Relaxed structures: MgAuP

Films of MgAuP with (11-20) faces were cut to different thicknesses. Each has the bulk's composition, and bare surfaces. Indices refer to the conventional cell of the ordered crystal (P3m1). The in-plane lattice was held at the bulk's, and all atoms relaxed.

The (11-20) surface of MgAuP (P3m1), 4.1 Å film, relaxed in PBEsol:
12
Lattice="8.0784 0 0 0 7.1318 0 0 0 15.0588" pbc="T T F"
Au 1.365 5.925 5.7
P 3.476 4.859 5.961
P 7.29 6.534 6.516
Mg 0.837 1.165 7.181
Mg 5.75 4.696 7.307
Au 3.45 2.971 7.376
Au 3.45 6.537 7.683
Mg 5.75 1.13 7.752
Mg 0.837 4.731 7.878
P 7.29 2.968 8.542
P 3.476 1.293 9.098
Au 1.365 2.359 9.359

The (11-20) surface of MgAuP (P3m1), 8.2 Å film, relaxed in PBEsol:
24
Lattice="8.0784 0 0 0 7.1318 0 0 0 19.1763" pbc="T T F"
Au 1.125 6.178 6.245
P 6.922 5.629 6.519
P 3.213 -0.001 6.684
Mg 0.503 3.733 6.914
Au 3.317 4.66 7.022
Mg 5.68 0.643 7.097
P 4.156 2.666 7.847
Au 1.9 1.735 8.085
P 7.519 2.004 8.435
Mg 5.889 4.592 8.653
Mg 0.27 6.684 8.664
Au 3.843 6.644 9.026
Au 3.843 3.079 10.15
Mg 5.889 1.026 10.524
Mg 0.27 3.118 10.513
P 7.519 5.57 10.741
Au 1.9 5.3 11.092
P 4.156 6.231 11.329
Mg 5.68 4.209 12.079
Au 3.317 1.094 12.154
Mg 0.503 0.167 12.262
P 3.213 3.565 12.492
P 6.922 2.063 12.657
Au 1.125 2.612 12.931

The (11-20) surface of MgAuP (P3m1), 10.3 Å film, relaxed in PBEsol:
30
Lattice="8.0784 0 0 0 7.1318 0 0 0 21.2351" pbc="T T F"
P 3.569 6.489 5.998
Au 1.268 6.424 6.207
P 7.032 5.877 6.473
Au 3.723 4.29 6.898
Mg 5.569 0.75 6.98
Mg 0.649 4.031 6.965
Au 1.863 2.163 8.425
P 7.527 2.298 8.367
P 4.21 2.436 8.365
Mg 5.938 4.613 8.479
Au 3.439 6.714 8.457
Mg 0.048 6.996 8.549
Mg 5.113 0.718 10.618
Au 4.375 3.313 10.618
Mg 8.056 3.287 10.618
Au 1.252 5.737 10.618
P 3.542 5.706 10.618
P 6.907 5.829 10.618
Mg 0.048 6.996 12.686
Au 1.863 2.163 12.81
Mg 5.938 4.613 12.756
Au 3.439 6.714 12.778
P 7.527 2.298 12.868
P 4.21 2.436 12.87
Mg 5.569 0.75 14.255
Mg 0.649 4.031 14.271
Au 3.723 4.29 14.337
P 7.032 5.877 14.762
Au 1.268 6.424 15.028
P 3.569 6.489 15.237
